Relaxed structures: Pb3GeSn2

Films of Pb3GeSn2 with (11-20) faces were cut to different thicknesses. Each has the bulk's composition, and bare surfaces. The in-plane lattice was held at the bulk's, and all atoms relaxed.

Pb3GeSn2 (P3m1), relaxed in PBE (Quantum ESPRESSO):
{"group": "P3m1", "cell": {"a": 4.748, "c": 11.739}, "sites": [["Ge", "1a", 0, 0, 0.502], ["Pb", "1a", 0, 0, 0.7394], ["Pb", "1c", "2/3", "1/3", 0.169], ["Pb", "1c", "2/3", "1/3", 0.4305], ["Sn", "1b", "1/3", "2/3", 0.0767], ["Sn", "1b", "1/3", "2/3", 0.8324]]}

The (11-20) surface of Pb3GeSn2 (P3m1), 7.1 Å film, relaxed in PBE (Quantum ESPRESSO):
18
Lattice="11.7397 0 0 0 8.2234 0 0 0 17.7277" pbc="T T F"
Sn 1.623 1.556 6.006
Ge 5.994 3.515 6.2
Pb 9.911 6.532 6.263
Pb 3.316 3.97 6.83
Pb 6.844 6.015 7.182
Sn 10.802 1.064 7.394
Pb 2.389 1.15 8.864
Pb 5.933 2.599 8.864
Pb 9.365 4.467 8.864
Sn 2.917 6.14 8.864
Sn 11.649 6.643 8.864
Ge 5.228 7.711 8.864
Sn 10.802 1.064 10.334
Pb 6.844 6.015 10.545
Pb 3.316 3.97 10.898
Ge 5.994 3.515 11.527
Pb 9.911 6.532 11.465
Sn 1.623 1.556 11.721

The (11-20) surface of Pb3GeSn2 (P3m1), 9.5 Å film, relaxed in PBE (Quantum ESPRESSO):
24
Lattice="11.7397 0 0 0 8.2234 0 0 0 20.0915" pbc="T T F"
Sn 1.98 1.247 5.948
Pb 9.775 6.797 5.941
Ge 5.883 4.12 6.408
Sn 11.031 1.05 7.024
Pb 3.201 3.748 7.047
Pb 6.939 6.595 7.202
Pb 2.876 0.205 8.679
Sn 10.706 5.836 8.659
Pb 6.606 2.835 8.843
Ge 5.701 0.121 8.949
Pb 9.751 2.959 8.898
Sn 1.859 5.604 8.916
Ge 5.701 4.233 11.142
Sn 1.859 1.492 11.176
Pb 6.606 6.947 11.249
Pb 9.751 7.07 11.193
Sn 10.706 1.724 11.432
Pb 2.876 4.317 11.413
Pb 6.939 2.483 12.89
Pb 3.201 7.86 13.045
Sn 11.031 5.162 13.068
Ge 5.883 0.008 13.684
Sn 1.98 5.359 14.143
Pb 9.775 2.685 14.15
